Crystal record: SrCaNb2O6 (Pmn21)

This crystal was derived from SrZrO3 (Pnma) by replacing 50% of the Sr by Ca in an ordered pattern, then replacing Zr by Nb.

Method
VASP relaxed the cell in r2SCAN, with PBE PAW potentials (O, Ca_sv, Sr_sv, Nb_sv), a 520 eV cutoff, Gaussian smearing of 0.1 eV. A copy was also relaxed with the machine-learned potential SevenNet-0.

Computing times, on virtual CPUs of a shared Intel Xeon server
Method | k-points | One run
r2SCAN (VASP) | 5×4×5 | 4.2 min on 6 CPUs
HSE06 (VASP) | 3×2×3 | 14 min on 16 CPUs
SevenNet-0 | n/a | under 1 s on 1 CPU
One run is the wall time to compute the 20-atom cell from scratch, at fixed geometry with those k-points, plus any analysis of its bands, orbitals and charges, which differs between methods.

The density of states is a broadened average over interpolated bands, and can be 20% or more from the value at the Fermi level itself.

Structure
The crystal is orthorhombic (Pmn21). Its primitive cell in extended XYZ format, in Å:
20
Lattice="5.6703 0 0 0 7.9781 0 0 0 5.6165" pbc="T T T"
O 2.778 1.995 3.191
O 2.929 5.984 2.515
O 0.058 5.984 0.383
O 5.576 1.995 5.323
O 1.18 4.277 3.97
O 4.442 3.772 1.599
O 1.655 3.701 1.162
O 4.063 4.206 4.407
O 4.063 7.761 4.407
O 1.655 0.288 1.162
O 4.442 0.217 1.599
O 1.18 7.69 3.97
Sr 0.155 1.995 2.787
Sr 2.68 5.984 5.595
Ca 5.443 5.984 2.832
Ca 3.063 1.995 0.024
Nb 0.002 7.977 0.001
Nb 2.833 0.002 2.809
Nb 2.833 3.988 2.809
Nb 0.002 3.991 0.001

Stability
At 0 K, SevenNet-0 finds no imaginary vibration in a supercell of 80 atoms.

Properties
Property | Method and value
Formation energy (eV/atom) | r2SCAN gives −3.115, SevenNet-0 gives −2.774
Volume per atom (Å³) | r2SCAN gives 12.70, SevenNet-0 gives 13.12
Bulk modulus (GPa) | SevenNet-0 gives 160
Density of states within 0.4 eV of E_F (states/eV per atom) | r2SCAN gives 0.30

It has no band gap in r2SCAN, and the states at the Fermi level are mainly Nb d.